Relaxed structures: Fe2Co2Pd

The outermost plane of Co on both faces of a (101) film of Fe2Co2Pd was replaced by Mn, Ir or Pt. The film has 20 atoms in its cell. They relaxed, at the in-plane lattice that an earlier step gave it.

A (101) film of Fe2Co2Pd, about 11 Å thick (on the ordered crystal's own axes), spin-polarized, relaxed in PBEsol:
20
Lattice="2.7831 0 0 -1.3915 7.6919 0 0 0 23.3202" pbc="T T F"
Co 1.392 1.372 6.705
Fe 1.392 4.449 7.081
Pd 1.392 7.064 7.439
Fe 0 2.655 8.03
Co 0 5.273 8.739
Co 1.392 0.948 9.039
Fe 1.392 3.619 9.751
Pd 1.392 6.825 10.312
Fe 0 1.917 10.829
Co 0 4.773 11.24
Co 1.392 0.409 12.08
Fe 1.392 3.265 12.492
Pd 1.392 6.049 13.008
Fe 0 1.563 13.569
Co 0 4.234 14.281
Co 0 7.601 14.582
Fe 1.392 2.527 15.29
Pd 1.392 5.81 15.882
Fe 0 0.733 16.239
Co 0 3.811 16.615

A (101) film of Fe2Co2Pd, about 11 Å thick (on the ordered crystal's own axes), with Mn for the outermost Co, spin-polarized, relaxed in PBEsol:
20
Lattice="2.7831 0 0 -1.3915 7.6919 0 0 0 22.9115" pbc="T T F"
Mn 1.392 1.342 6.187
Fe 1.392 4.423 6.885
Pd 1.392 7.117 7.27
Fe 0 2.62 7.818
Co 0 5.273 8.53
Co 1.392 0.981 8.869
Fe 1.392 3.612 9.529
Pd 1.392 6.82 10.107
Fe 0 1.921 10.639
Co 0 4.768 11.024
Co 1.392 0.414 11.887
Fe 1.392 3.261 12.273
Pd 1.392 6.054 12.805
Fe 0 1.57 13.382
Co 0 4.201 14.042
Co 0 7.601 14.381
Fe 1.392 2.563 15.094
Pd 1.392 5.757 15.642
Fe 0 0.76 16.027
Mn 0 3.841 16.724

A (101) film of Fe2Co2Pd, about 11 Å thick (on the ordered crystal's own axes), with Ir for the outermost Co, spin-polarized, relaxed in PBEsol:
20
Lattice="2.7831 0 0 -1.3915 7.6919 0 0 0 22.9115" pbc="T T F"
Ir 1.392 1.416 6.356
Fe 1.392 4.411 6.858
Pd 1.392 7.014 7.174
Fe 0 2.675 7.869
Co 0 5.269 8.518
Co 1.392 0.938 8.843
Fe 1.392 3.637 9.566
Pd 1.392 6.821 10.092
Fe 0 1.911 10.617
Co 0 4.786 11.042
Co 1.392 0.396 11.869
Fe 1.392 3.271 12.294
Pd 1.392 6.053 12.82
Fe 0 1.545 13.345
Co 0 4.244 14.068
Co 0 7.605 14.394
Fe 1.392 2.507 15.043
Pd 1.392 5.86 15.738
Fe 0 0.771 16.054
Ir 0 3.766 16.556

A (101) film of Fe2Co2Pd, about 11 Å thick (on the ordered crystal's own axes), with Pt for the outermost Co, spin-polarized, relaxed in PBEsol:
20
Lattice="2.7831 0 0 -1.3915 7.6919 0 0 0 22.9115" pbc="T T F"
Pt 1.392 1.664 6.069
Fe 1.392 4.121 6.764
Pd 1.392 7.312 7.316
Fe 0 2.463 7.972
Co 0 5.275 8.176
Co 1.392 0.89 9.148
Fe 1.392 3.811 9.548
Pd 1.392 6.538 10.03
Fe 0 2.077 10.628
Co 0 4.755 11.304
Co 1.392 0.427 11.608
Fe 1.392 3.105 12.283
Pd 1.392 6.336 12.882
Fe 0 1.371 13.363
Co 0 4.292 13.764
Co 0 7.599 14.735
Fe 1.392 2.719 14.939
Pd 1.392 5.562 15.595
Fe 0 1.061 16.147
Pt 0 3.518 16.842
